Relaxed structures: In2PAs

A uniaxial stress strained In2PAs along [001]. Positive strain is tensile. The atoms and the rest of the lattice relaxed, so that the only stress is the imposed one.

In2PAs (P-4m2), +0.75% uniaxial strain along [001], relaxed in PBEsol (VASP):
{"group": "P-4m2", "cell": {"a": 4.223, "c": 6.018}, "sites": [["As", "1a", 0, 0, 0], ["In", "2g", 0, 0.5, 0.2583], ["P", "1c", 0.5, 0.5, 0.5]]}

In2PAs (P-4m2), +1.5% uniaxial strain along [001], relaxed in PBEsol (VASP):
{"group": "P-4m2", "cell": {"a": 4.213, "c": 6.063}, "sites": [["As", "1a", 0, 0, 0], ["In", "2g", 0, 0.5, 0.2583], ["P", "1c", 0.5, 0.5, 0.5]]}

In2PAs (P-4m2), +2.25% uniaxial strain along [001], relaxed in PBEsol (VASP):
{"group": "P-4m2", "cell": {"a": 4.203, "c": 6.108}, "sites": [["As", "1a", 0, 0, 0], ["In", "2g", 0, 0.5, 0.2582], ["P", "1c", 0.5, 0.5, 0.5]]}

In2PAs (P-4m2), +2.25% uniaxial strain along [001], other dimensions held, relaxed in PBEsol (VASP):
{"group": "P-4m2", "cell": {"a": 4.234, "c": 6.108}, "sites": [["As", "1a", 0, 0, 0], ["In", "2g", 0, 0.5, 0.2582], ["P", "1c", 0.5, 0.5, 0.5]]}
